Relaxed structures: Y5Al3C4

In Y5Al3C4, one C atom in 16 (next to 1 Al) was replaced by Si or P. All runs used one cell of 48 atoms, in which the atoms and the lattice relaxed.

Y5Al3C4 (P4/mbm), relaxed in r2SCAN:
{"group": "P4/mbm", "cell": {"a": 10.907, "c": 3.513}, "sites": [["Al", "2b", 0, 0, 0.5], ["Al", "4h", 0.2043, 0.7043, 0.5], ["C", "4g", 0.133, 0.633, 0], ["C", "4h", 0.1623, 0.3377, 0.5], ["Y", "2c", 0, 0.5, 0.5], ["Y", "8i", 0.0504, 0.2294, 0]]}

Y5Al3C4 (P4/mbm), relaxed in PBEsol:
{"group": "P4/mbm", "cell": {"a": 10.8, "c": 3.49}, "sites": [["Al", "2b", 0, 0, 0.5], ["Al", "4h", 0.2038, 0.7038, 0.5], ["C", "4g", 0.1318, 0.6319, 0], ["C", "4h", 0.1616, 0.3384, 0.5], ["Y", "2c", 0, 0.5, 0.5], ["Y", "8i", 0.0502, 0.2295, 0]]}

Y5Al3C4 (P4/mbm), relaxed in HISS:
{"group": "P4/mbm", "cell": {"a": 10.869, "c": 3.502}, "sites": [["Al", "2b", 0, 0, 0.5], ["Al", "4h", 0.2043, 0.7043, 0.5], ["C", "4g", 0.1332, 0.6332, 0], ["C", "4h", 0.1625, 0.3375, 0.5], ["Y", "2c", 0, 0.5, 0.5], ["Y", "8i", 0.0509, 0.2297, 0]]}

Y5Al3C4 (P4/mbm), relaxed in HSE06:
{"group": "P4/mbm", "cell": {"a": 10.88, "c": 3.509}, "sites": [["Al", "2b", 0, 0, 0.5], ["Al", "4h", 0.2043, 0.7043, 0.5], ["C", "4g", 0.1329, 0.6329, 0], ["C", "4h", 0.162, 0.338, 0.5], ["Y", "2c", 0, 0.5, 0.5], ["Y", "8i", 0.0506, 0.2298, 0]]}

Si substituting for C (next to 1 Al) in Y5Al3C4 (P4/mbm), 1 in 16, relaxed in r2SCAN:
{"group": "Amm2", "cell": {"a": 7.076, "b": 15.502, "c": 15.601}, "sites": [["Al", "2a", 0, 0, 0.2956], ["Al", "2a", 0, 0, 0.6877], ["Al", "2b", 0.5, 0, 0.2951], ["Al", "2b", 0.5, 0, 0.7024], ["Al", "4d", 0, 0.204, 0], ["Al", "4d", 0, 0.2499, 0.2504], ["Al", "4e", 0.5, 0.2055, 0.0063], ["Al", "4e", 0.5, 0.247, 0.2468], ["C", "2a", 0, 0, 0.1644], ["C", "2b", 0.5, 0, 0.1621], ["C", "2b", 0.5, 0, 0.8364], ["C", "4c", 0.2501, 0, 0.3654], ["C", "4c", 0.2529, 0, 0.6231], ["C", "4d", 0, 0.1627, 0.4989], ["C", "4e", 0.5, 0.162, 0.4997], ["C", "8f", 0.252, 0.135, 0.0033], ["Si", "2a", 0, 0, 0.839], ["Y", "2a", 0, 0, 0.0105], ["Y", "2a", 0, 0, 0.4962], ["Y", "2b", 0.5, 0, 0.0016], ["Y", "2b", 0.5, 0, 0.5], ["Y", "8f", 0.2505, 0.1605, 0.608], ["Y", "8f", 0.2507, 0.1102, 0.1619], ["Y", "8f", 0.251, 0.1598, 0.3901], ["Y", "8f", 0.2686, 0.1185, 0.8435]]}

Si substituting for C (next to 1 Al) in Y5Al3C4 (P4/mbm), 1 in 16, relaxed in PBEsol:
{"group": "Amm2", "cell": {"a": 7.025, "b": 15.333, "c": 15.46}, "sites": [["Al", "2a", 0, 0, 0.2965], ["Al", "2a", 0, 0, 0.6872], ["Al", "2b", 0.5, 0, 0.2956], ["Al", "2b", 0.5, 0, 0.7018], ["Al", "4d", 0, 0.2032, 0.9994], ["Al", "4d", 0, 0.2496, 0.7506], ["Al", "4e", 0.5, 0.2047, 0.0068], ["Al", "4e", 0.5, 0.2468, 0.2463], ["C", "2a", 0, 0, 0.1644], ["C", "2b", 0.5, 0, 0.1616], ["C", "2b", 0.5, 0, 0.8368], ["C", "4c", 0.2504, 0, 0.3667], ["C", "4c", 0.2536, 0, 0.6223], ["C", "4d", 0, 0.162, 0.499], ["C", "4e", 0.5, 0.1615, 0.4996], ["C", "8f", 0.2519, 0.1333, 0.0031], ["Si", "2a", 0, 0, 0.8399], ["Y", "2a", 0, 0, 0.0108], ["Y", "2a", 0, 0, 0.4961], ["Y", "2b", 0.5, 0, 0.0016], ["Y", "2b", 0.5, 0, 0.4992], ["Y", "8f", 0.2505, 0.1103, 0.1618], ["Y", "8f", 0.2505, 0.1603, 0.6079], ["Y", "8f", 0.2511, 0.1598, 0.3902], ["Y", "8f", 0.2692, 0.1187, 0.8437]]}

Si substituting for C (next to 1 Al) in Y5Al3C4 (P4/mbm), 1 in 16, relaxed in HISS:
{"group": "Amm2", "cell": {"a": 7.058, "b": 15.456, "c": 15.543}, "sites": [["Al", "2a", 0, 0, 0.2953], ["Al", "2a", 0, 0, 0.6877], ["Al", "2b", 0.5, 0, 0.2949], ["Al", "2b", 0.5, 0, 0.7026], ["Al", "4d", 0, 0.2042, 0.9993], ["Al", "4d", 0, 0.2496, 0.2508], ["Al", "4e", 0.5, 0.2058, 0.0065], ["Al", "4e", 0.5, 0.247, 0.2471], ["C", "2a", 0, 0, 0.1643], ["C", "2b", 0.5, 0, 0.1621], ["C", "2b", 0.5, 0, 0.8364], ["C", "4c", 0.2498, 0, 0.3649], ["C", "4c", 0.2523, 0, 0.6232], ["C", "4d", 0, 0.1629, 0.4989], ["C", "4e", 0.5, 0.1621, 0.4999], ["C", "8f", 0.252, 0.1358, 0.0033], ["Si", "2a", 0, 0, 0.8389], ["Y", "2a", 0, 0, 0.0102], ["Y", "2a", 0, 0, 0.4963], ["Y", "2b", 0.5, 0, 0.0017], ["Y", "2b", 0.5, 0, 0.5005], ["Y", "8f", 0.2505, 0.1606, 0.6077], ["Y", "8f", 0.2508, 0.1098, 0.162], ["Y", "8f", 0.2512, 0.1596, 0.3905], ["Y", "8f", 0.2689, 0.118, 0.8436]]}

Si substituting for C (next to 1 Al) in Y5Al3C4 (P4/mbm), 1 in 16, relaxed in HSE06:
{"group": "Amm2", "cell": {"a": 7.07, "b": 15.467, "c": 15.563}, "sites": [["Al", "2a", 0, 0, 0.2955], ["Al", "2a", 0, 0, 0.6877], ["Al", "2b", 0.5, 0, 0.295], ["Al", "2b", 0.5, 0, 0.7025], ["Al", "4d", 0, 0.204, 0.9994], ["Al", "4d", 0, 0.2497, 0.2507], ["Al", "4e", 0.5, 0.2056, 0.0065], ["Al", "4e", 0.5, 0.247, 0.247], ["C", "2a", 0, 0, 0.164], ["C", "2b", 0.5, 0, 0.1617], ["C", "2b", 0.5, 0, 0.8368], ["C", "4c", 0.25, 0, 0.3655], ["C", "4c", 0.2527, 0, 0.6228], ["C", "4d", 0, 0.1625, 0.499], ["C", "4e", 0.5, 0.1617, 0.4998], ["C", "8f", 0.252, 0.1351, 0.0032], ["Si", "2a", 0, 0, 0.8392], ["Y", "2a", 0, 0, 0.0103], ["Y", "2a", 0, 0, 0.4964], ["Y", "2b", 0.5, 0, 0.0016], ["Y", "2b", 0.5, 0, 0.5002], ["Y", "8f", 0.2505, 0.1604, 0.6077], ["Y", "8f", 0.2507, 0.1099, 0.1618], ["Y", "8f", 0.2511, 0.1595, 0.3904], ["Y", "8f", 0.2688, 0.1182, 0.8437]]}

P substituting for C (next to 1 Al) in Y5Al3C4 (P4/mbm), 1 in 16, relaxed in r2SCAN:
{"group": "Amm2", "cell": {"a": 7.061, "b": 15.478, "c": 15.575}, "sites": [["Al", "2a", 0, 0, 0.2958], ["Al", "2a", 0, 0, 0.6881], ["Al", "2b", 0.5, 0, 0.2956], ["Al", "2b", 0.5, 0, 0.703], ["Al", "4d", 0, 0.2041, 0.0001], ["Al", "4d", 0, 0.2493, 0.7503], ["Al", "4e", 0.5, 0.2049, 0.0042], ["Al", "4e", 0.5, 0.2473, 0.2477], ["C", "2a", 0, 0, 0.1642], ["C", "2b", 0.5, 0, 0.1626], ["C", "2b", 0.5, 0, 0.8373], ["C", "4c", 0.25, 0, 0.3665], ["C", "4c", 0.2531, 0, 0.6263], ["C", "4d", 0, 0.1626, 0.4991], ["C", "4e", 0.5, 0.1621, 0.5001], ["C", "8f", 0.2508, 0.1332, 0.002], ["P", "2a", 0, 0, 0.8372], ["Y", "2a", 0, 0, 0.0101], ["Y", "2a", 0, 0, 0.4949], ["Y", "2b", 0.5, 0, 0.002], ["Y", "2b", 0.5, 0, 0.5], ["Y", "8f", 0.2502, 0.1604, 0.6085], ["Y", "8f", 0.2509, 0.1104, 0.1618], ["Y", "8f", 0.2513, 0.16, 0.3901], ["Y", "8f", 0.2664, 0.1176, 0.8427]]}

P substituting for C (next to 1 Al) in Y5Al3C4 (P4/mbm), 1 in 16, relaxed in PBEsol:
{"group": "Amm2", "cell": {"a": 7.015, "b": 15.313, "c": 15.421}, "sites": [["Al", "2a", 0, 0, 0.2965], ["Al", "2a", 0, 0, 0.6879], ["Al", "2b", 0.5, 0, 0.296], ["Al", "2b", 0.5, 0, 0.7025], ["Al", "4d", 0, 0.2035, 0.9999], ["Al", "4d", 0, 0.2491, 0.7505], ["Al", "4e", 0.5, 0.2043, 0.0045], ["Al", "4e", 0.5, 0.247, 0.2474], ["C", "2a", 0, 0, 0.1639], ["C", "2b", 0.5, 0, 0.162], ["C", "2b", 0.5, 0, 0.8379], ["C", "4c", 0.2502, 0, 0.3675], ["C", "4c", 0.2536, 0, 0.6254], ["C", "4d", 0, 0.1619, 0.4991], ["C", "4e", 0.5, 0.1614, 0.5], ["C", "8f", 0.2508, 0.132, 0.002], ["P", "2a", 0, 0, 0.8382], ["Y", "2a", 0, 0, 0.0099], ["Y", "2a", 0, 0, 0.4951], ["Y", "2b", 0.5, 0, 0.0019], ["Y", "2b", 0.5, 0, 0.4996], ["Y", "8f", 0.2502, 0.1603, 0.6086], ["Y", "8f", 0.2506, 0.1103, 0.1617], ["Y", "8f", 0.2513, 0.16, 0.3901], ["Y", "8f", 0.2665, 0.1175, 0.8426]]}

P substituting for C (next to 1 Al) in Y5Al3C4 (P4/mbm), 1 in 16, relaxed in HISS:
{"group": "Amm2", "cell": {"a": 7.037, "b": 15.431, "c": 15.514}, "sites": [["Al", "2a", 0, 0, 0.2957], ["Al", "2a", 0, 0, 0.6878], ["Al", "2b", 0.5, 0, 0.2955], ["Al", "2b", 0.5, 0, 0.703], ["Al", "4d", 0, 0.2041, 0.0002], ["Al", "4d", 0, 0.2495, 0.7504], ["Al", "4e", 0.5, 0.205, 0.0045], ["Al", "4e", 0.5, 0.2473, 0.2478], ["C", "2a", 0, 0, 0.1642], ["C", "2b", 0.5, 0, 0.1627], ["C", "2b", 0.5, 0, 0.837], ["C", "4c", 0.2498, 0, 0.3664], ["C", "4c", 0.2527, 0, 0.6261], ["C", "4d", 0, 0.1629, 0.4991], ["C", "4e", 0.5, 0.1623, 0.5], ["C", "8f", 0.2507, 0.1333, 0.0019], ["P", "2a", 0, 0, 0.8369], ["Y", "2a", 0, 0, 0.0102], ["Y", "2a", 0, 0, 0.4947], ["Y", "2b", 0.5, 0, 0.0021], ["Y", "2b", 0.5, 0, 0.5002], ["Y", "8f", 0.2503, 0.1604, 0.6082], ["Y", "8f", 0.2511, 0.11, 0.162], ["Y", "8f", 0.2513, 0.16, 0.3904], ["Y", "8f", 0.2668, 0.1173, 0.8427]]}

P substituting for C (next to 1 Al) in Y5Al3C4 (P4/mbm), 1 in 16, relaxed in HSE06:
{"group": "Amm2", "cell": {"a": 7.051, "b": 15.443, "c": 15.531}, "sites": [["Al", "2a", 0, 0, 0.2959], ["Al", "2a", 0, 0, 0.6879], ["Al", "2b", 0.5, 0, 0.2956], ["Al", "2b", 0.5, 0, 0.703], ["Al", "4d", 0, 0.204, 0.0002], ["Al", "4d", 0, 0.2494, 0.7504], ["Al", "4e", 0.5, 0.2049, 0.0044], ["Al", "4e", 0.5, 0.2471, 0.2478], ["C", "2a", 0, 0, 0.1639], ["C", "2b", 0.5, 0, 0.1623], ["C", "2b", 0.5, 0, 0.8375], ["C", "4c", 0.2499, 0, 0.3668], ["C", "4c", 0.253, 0, 0.6258], ["C", "4d", 0, 0.1624, 0.4991], ["C", "4e", 0.5, 0.1618, 0.5], ["C", "8f", 0.2507, 0.1329, 0.0019], ["P", "2a", 0, 0, 0.8373], ["Y", "2a", 0, 0, 0.0101], ["Y", "2a", 0, 0, 0.4949], ["Y", "2b", 0.5, 0, 0.002], ["Y", "2b", 0.5, 0, 0.5001], ["Y", "8f", 0.2503, 0.1602, 0.6083], ["Y", "8f", 0.251, 0.1101, 0.1618], ["Y", "8f", 0.2513, 0.1598, 0.3904], ["Y", "8f", 0.2666, 0.1173, 0.8428]]}
